Relaxed structures: Pt4Co4Si3Ge

In Pt4Co4Si3Ge, every Pt atom was replaced by Ni, Ru, Pd or Ir. Each began in the structure of Pt4Co4Si3Ge, and the atoms and the lattice relaxed within its symmetry.

Pt4Co4Si3Ge (Pm), spin-polarized, relaxed in PBEsol:
{"group": "Pm", "cell": {"a": 5.225, "b": 3.815, "c": 7.571, "beta": 90.34}, "sites": [["Co", "1a", 0.036, 0, 0.2141], ["Co", "1a", 0.174, 0, 0.5574], ["Co", "1a", 0.5181, 0, 0.2995], ["Co", "1b", 0.4529, 0.5, 0.6974], ["Ge", "1a", 0.675, 0, 0.6034], ["Pt", "1a", 0.6712, 0, 0.9489], ["Pt", "1b", 0.3216, 0.5, 0.077], ["Pt", "1b", 0.8384, 0.5, 0.427], ["Pt", "1b", 0.972, 0.5, 0.7915], ["Si", "1a", 0.233, 0, 0.8647], ["Si", "1b", 0.2991, 0.5, 0.4014], ["Si", "1b", 0.8089, 0.5, 0.1178]]}

Ni4Co4Si3Ge (Pm), relaxed in r2SCAN:
{"group": "Pm", "cell": {"a": 4.961, "b": 3.669, "c": 7.049, "beta": 90.1}, "sites": [["Co", "1a", 0.0403, 0, 0.7947], ["Co", "1a", 0.1696, 0, 0.4386], ["Co", "1a", 0.5383, 0, 0.7144], ["Co", "1b", 0.4494, 0.5, 0.283], ["Ge", "1a", 0.7, 0, 0.3919], ["Ni", "1a", 0.6713, 0, 0.0588], ["Ni", "1b", 0.3331, 0.5, 0.9339], ["Ni", "1b", 0.8373, 0.5, 0.5698], ["Ni", "1b", 0.9577, 0.5, 0.2066], ["Si", "1a", 0.2142, 0, 0.1126], ["Si", "1b", 0.2954, 0.5, 0.6078], ["Si", "1b", 0.7933, 0.5, 0.8878]]}

Ni4Co4Si3Ge (Pm), relaxed in PBEsol:
{"group": "Pm", "cell": {"a": 4.946, "b": 3.668, "c": 7.043, "beta": 90.14}, "sites": [["Co", "1a", 0.0402, 0, 0.7934], ["Co", "1a", 0.1694, 0, 0.4379], ["Co", "1a", 0.5379, 0, 0.7149], ["Co", "1b", 0.45, 0.5, 0.282], ["Ge", "1a", 0.6982, 0, 0.3927], ["Ni", "1a", 0.6726, 0, 0.0591], ["Ni", "1b", 0.3329, 0.5, 0.9336], ["Ni", "1b", 0.8369, 0.5, 0.5701], ["Ni", "1b", 0.9575, 0.5, 0.2091], ["Si", "1a", 0.2126, 0, 0.1115], ["Si", "1b", 0.2965, 0.5, 0.607], ["Si", "1b", 0.7951, 0.5, 0.8886]]}

Ru4Co4Si3Ge (Pm), spin-polarized, relaxed in PBEsol:
{"group": "Pm", "cell": {"a": 4.993, "b": 3.941, "c": 7.226, "beta": 93.33}, "sites": [["Co", "1a", 0.0247, 0, 0.2232], ["Co", "1a", 0.1831, 0, 0.5632], ["Co", "1a", 0.5152, 0, 0.2869], ["Co", "1b", 0.4697, 0.5, 0.7124], ["Ge", "1a", 0.6957, 0, 0.6019], ["Ru", "1a", 0.6642, 0, 0.9381], ["Ru", "1b", 0.3474, 0.5, 0.0864], ["Ru", "1b", 0.8031, 0.5, 0.413], ["Ru", "1b", 0.9868, 0.5, 0.7736], ["Si", "1a", 0.1871, 0, 0.9062], ["Si", "1b", 0.2827, 0.5, 0.4105], ["Si", "1b", 0.8403, 0.5, 0.0846]]}

Pd4Co4Si3Ge (Pm), spin-polarized, relaxed in PBEsol:
{"group": "Pm", "cell": {"a": 5.2, "b": 3.787, "c": 7.52, "beta": 90.05}, "sites": [["Co", "1a", 0.0354, 0, 0.7852], ["Co", "1a", 0.1721, 0, 0.4455], ["Co", "1a", 0.5212, 0, 0.7002], ["Co", "1b", 0.4462, 0.5, 0.3026], ["Ge", "1a", 0.6841, 0, 0.3902], ["Pd", "1a", 0.6733, 0, 0.0488], ["Pd", "1b", 0.3235, 0.5, 0.9298], ["Pd", "1b", 0.8353, 0.5, 0.5689], ["Pd", "1b", 0.9648, 0.5, 0.2083], ["Si", "1a", 0.238, 0, 0.1405], ["Si", "1b", 0.2983, 0.5, 0.6013], ["Si", "1b", 0.8076, 0.5, 0.8787]]}

Ir4Co4Si3Ge (Pm), spin-polarized, relaxed in PBEsol:
{"group": "Pm", "cell": {"a": 5.082, "b": 3.859, "c": 7.423, "beta": 90.47}, "sites": [["Co", "1a", 0.0326, 0, 0.2201], ["Co", "1a", 0.1761, 0, 0.5609], ["Co", "1a", 0.5243, 0, 0.2888], ["Co", "1b", 0.4621, 0.5, 0.7049], ["Ge", "1a", 0.6786, 0, 0.6008], ["Ir", "1a", 0.6697, 0, 0.9407], ["Ir", "1b", 0.3226, 0.5, 0.0768], ["Ir", "1b", 0.834, 0.5, 0.4268], ["Ir", "1b", 0.9796, 0.5, 0.7818], ["Si", "1a", 0.2045, 0, 0.891], ["Si", "1b", 0.3037, 0.5, 0.4015], ["Si", "1b", 0.8122, 0.5, 0.1059]]}

Ni4Co4Si3Ge (Pm), held on the lattice of Pt4Co4Si3Ge, spin-polarized, relaxed in r2SCAN:
{"group": "Pm", "cell": {"a": 5.288, "b": 3.846, "c": 7.611, "beta": 90.65}, "sites": [["Co", "1a", 0.0384, 0, 0.2135], ["Co", "1a", 0.1844, 0, 0.5494], ["Co", "1a", 0.5271, 0, 0.2805], ["Co", "1b", 0.4614, 0.5, 0.7122], ["Ge", "1a", 0.725, 0, 0.6193], ["Ni", "1a", 0.6685, 0, 0.9509], ["Ni", "1b", 0.3325, 0.5, 0.0514], ["Ni", "1b", 0.8277, 0.5, 0.4351], ["Ni", "1b", 0.9643, 0.5, 0.8149], ["Si", "1a", 0.2307, 0, 0.8763], ["Si", "1b", 0.2687, 0.5, 0.3752], ["Si", "1b", 0.7713, 0.5, 0.1213]]}

Ni4Co4Si3Ge (Pm), held on the lattice of Pt4Co4Si3Ge, spin-polarized, relaxed in PBEsol:
{"group": "Pm", "cell": {"a": 5.225, "b": 3.815, "c": 7.571, "beta": 90.34}, "sites": [["Co", "1a", 0.035, 0, 0.2019], ["Co", "1a", 0.1731, 0, 0.5563], ["Co", "1a", 0.5304, 0, 0.2905], ["Co", "1b", 0.4505, 0.5, 0.7096], ["Ge", "1a", 0.7136, 0, 0.6139], ["Ni", "1a", 0.668, 0, 0.9463], ["Ni", "1b", 0.3331, 0.5, 0.0629], ["Ni", "1b", 0.837, 0.5, 0.4294], ["Ni", "1b", 0.9646, 0.5, 0.8073], ["Si", "1a", 0.2296, 0, 0.8771], ["Si", "1b", 0.2836, 0.5, 0.3864], ["Si", "1b", 0.7815, 0.5, 0.1184]]}
